Relaxed structures: Ag5Sn

Biaxial strain was applied to Ag5Sn in the (100) plane. Positive strain is tensile. Indices refer to the conventional cell of the ordered crystal (C2). On the hexagonal axes of the simpler crystal in which Ag and Sn aren't told apart, (100) is of the type {11-22}. The atoms and the rest of the lattice relaxed, so that the only stress is the imposed one.

Ag5Sn (C2), relaxed in r2SCAN (our DFT code):
{"group": "C2", "cell": {"a": 8.908, "b": 5.105, "c": 5.683, "beta": 122.11}, "sites": [["Ag", "2a", 0, 0.002, 0], ["Ag", "4c", 0.1653, 0.5052, 0.0005], ["Ag", "4c", 0.1666, 0.6687, 0.4997], ["Sn", "2b", 0, 0.1683, 0.5]]}

Ag5Sn (C2), relaxed in LDA (SIESTA):
{"group": "C2", "cell": {"a": 8.679, "b": 4.988, "c": 5.538, "beta": 122.03}, "sites": [["Ag", "2a", 0, 0.9987, 0], ["Ag", "4c", 0.164, 0.5061, 0.0002], ["Ag", "4c", 0.1681, 0.6691, 0.5043], ["Sn", "2b", 0, 0.1689, 0.5]]}

Ag5Sn (C2), -1% biaxial strain in the (100) plane, relaxed in r2SCAN (our DFT code):
{"group": "C2", "cell": {"a": 8.963, "b": 5.053, "c": 5.625, "beta": 121.48}, "sites": [["Ag", "2a", 0, 0.0045, 0], ["Ag", "4c", 0.165, 0.5074, 0.9999], ["Ag", "4c", "1/6", 0.6667, 0.4995], ["Sn", "2b", 0, 0.1653, 0.5]]}

Ag5Sn (C2), -1% biaxial strain in the (100) plane, relaxed in PBEsol (our DFT code):
{"group": "C2", "cell": {"a": 8.85, "b": 4.998, "c": 5.555, "beta": 121.48}, "sites": [["Ag", "2a", 0, 0.0033, 0], ["Ag", "4c", 0.1648, 0.5074, 0.0002], ["Ag", "4c", 0.1675, 0.667, 0.5022], ["Sn", "2b", 0, 0.166, 0.5]]}

Ag5Sn (C2), -1% biaxial strain in the (100) plane, relaxed in HSE06 (our DFT code) (doubtful: this method may have relaxed the cell to another structure than the given one):
{"group": "C2", "cell": {"a": 9.253, "b": 4.972, "c": 5.666, "beta": 122.0}, "sites": [["Ag", "2a", 0, 0.0162, 0], ["Ag", "4c", 0.1658, 0.5165, 0], ["Ag", "4c", 0.1661, 0.6574, 0.4972], ["Sn", "2b", 0, 0.154, 0.5]]}

Ag5Sn (C2), -1% biaxial strain in the (100) plane, relaxed in LDA (SIESTA):
{"group": "C2", "cell": {"a": 8.736, "b": 4.939, "c": 5.481, "beta": 121.41}, "sites": [["Ag", "2a", 0, 0.0022, 0], ["Ag", "4c", 0.1638, 0.5088, 0], ["Ag", "4c", 0.1682, 0.6664, 0.5038], ["Sn", "2b", 0, 0.1654, 0.5]]}

Ag5Sn (C2), -2% biaxial strain in the (100) plane, relaxed in r2SCAN (our DFT code):
{"group": "C2", "cell": {"a": 9.035, "b": 5.002, "c": 5.568, "beta": 120.98}, "sites": [["Ag", "2a", 0, 0.0071, 0], ["Ag", "4c", 0.1648, 0.5096, 0.9992], ["Ag", "4c", 0.1669, 0.6647, 0.499], ["Sn", "2b", 0, 0.1623, 0.5]]}

Ag5Sn (C2), -2% biaxial strain in the (100) plane, relaxed in PBEsol (our DFT code):
{"group": "C2", "cell": {"a": 8.918, "b": 4.948, "c": 5.498, "beta": 120.98}, "sites": [["Ag", "2a", 0, 0.0059, 0], ["Ag", "4c", 0.1646, 0.5095, 0.9997], ["Ag", "4c", 0.1676, 0.6649, 0.5017], ["Sn", "2b", 0, 0.1632, 0.5]]}

Ag5Sn (C2), -2% biaxial strain in the (100) plane, relaxed in HSE06 (our DFT code) (doubtful: this method may have relaxed the cell to another structure than the given one):
{"group": "C2", "cell": {"a": 9.315, "b": 4.922, "c": 5.609, "beta": 121.53}, "sites": [["Ag", "2a", 0, 0.0181, 0], ["Ag", "4c", 0.1655, 0.5185, 0.9994], ["Ag", "4c", 0.1663, 0.6555, 0.4976], ["Sn", "2b", 0, 0.1519, 0.5]]}

Ag5Sn (C2), -2% biaxial strain in the (100) plane, relaxed in LDA (SIESTA):
{"group": "C2", "cell": {"a": 8.809, "b": 4.889, "c": 5.425, "beta": 120.97}, "sites": [["Ag", "2a", 0, 0.0057, 0], ["Ag", "4c", 0.1636, 0.5117, 0.9999], ["Ag", "4c", 0.1682, 0.6635, 0.5033], ["Sn", "2b", 0, 0.1619, 0.5]]}

Ag5Sn (C2), -3% biaxial strain in the (100) plane, relaxed in r2SCAN (our DFT code):
{"group": "C2", "cell": {"a": 9.121, "b": 4.951, "c": 5.511, "beta": 120.57}, "sites": [["Ag", "2a", 0, 0.0096, 0], ["Ag", "4c", 0.1646, 0.5115, 0.9985], ["Ag", "4c", 0.1671, 0.6629, 0.4985], ["Sn", "2b", 0, 0.1596, 0.5]]}

Ag5Sn (C2), -3% biaxial strain in the (100) plane, relaxed in PBEsol (our DFT code):
{"group": "C2", "cell": {"a": 8.991, "b": 4.897, "c": 5.442, "beta": 120.55}, "sites": [["Ag", "2a", 0, 0.0083, 0], ["Ag", "4c", 0.1645, 0.5113, 0.9993], ["Ag", "4c", 0.1677, 0.6631, 0.5013], ["Sn", "2b", 0, 0.1608, 0.5]]}

Ag5Sn (C2), -3% biaxial strain in the (100) plane, relaxed in HSE06 (our DFT code) (doubtful: this method may have relaxed the cell to another structure than the given one):
{"group": "C2", "cell": {"a": 9.382, "b": 4.871, "c": 5.551, "beta": 121.12}, "sites": [["Ag", "2a", 0, 0.0201, 0], ["Ag", "4c", 0.1654, 0.5202, 0.9988], ["Ag", "4c", 0.1663, 0.6537, 0.4978], ["Sn", "2b", 0, 0.15, 0.5]]}

Ag5Sn (C2), -3% biaxial strain in the (100) plane, relaxed in LDA (SIESTA):
{"group": "C2", "cell": {"a": 8.901, "b": 4.839, "c": 5.369, "beta": 120.69}, "sites": [["Ag", "2a", 0, 0.0092, 0], ["Ag", "4c", 0.1636, 0.5146, 0.9997], ["Ag", "4c", 0.1685, 0.6605, 0.5031], ["Sn", "2b", 0, 0.1585, 0.5]]}

Ag5Sn (C2), -3% biaxial strain in the (100) plane, other dimensions held, relaxed in r2SCAN (our DFT code):
{"group": "C2", "cell": {"a": 8.833, "b": 4.951, "c": 5.512, "beta": 121.34}, "sites": [["Ag", "2a", 0, 0.0061, 0], ["Ag", "4c", 0.1652, 0.5084, 0.9998], ["Ag", "4c", 0.1669, 0.6655, 0.4997], ["Sn", "2b", 0, 0.1641, 0.5]]}

Ag5Sn (C2), -3% biaxial strain in the (100) plane, other dimensions held, relaxed in PBEsol (our DFT code):
{"group": "C2", "cell": {"a": 8.719, "b": 4.897, "c": 5.443, "beta": 121.31}, "sites": [["Ag", "2a", 0, 0.0048, 0], ["Ag", "4c", 0.165, 0.5083, 0], ["Ag", "4c", 0.1675, 0.6659, 0.5019], ["Sn", "2b", 0, 0.1649, 0.5]]}

Ag5Sn (C2), -3% biaxial strain in the (100) plane, other dimensions held, relaxed in HSE06 (our DFT code) (doubtful: this method may have relaxed the cell to another structure than the given one):
{"group": "C2", "cell": {"a": 9.12, "b": 4.871, "c": 5.553, "beta": 121.76}, "sites": [["Ag", "2a", 0, 0.0176, 0], ["Ag", "4c", 0.1658, 0.5178, 0.9995], ["Ag", "4c", 0.1663, 0.656, 0.4977], ["Sn", "2b", 0, 0.1529, 0.5]]}

Ag5Sn (C2), -3% biaxial strain in the (100) plane, other dimensions held, relaxed in LDA (SIESTA):
{"group": "C2", "cell": {"a": 8.606, "b": 4.839, "c": 5.371, "beta": 121.26}, "sites": [["Ag", "2a", 0, 0.0042, 0], ["Ag", "4c", 0.1643, 0.5099, 0.0002], ["Ag", "4c", 0.168, 0.6649, 0.5034], ["Sn", "2b", 0, 0.1642, 0.5]]}
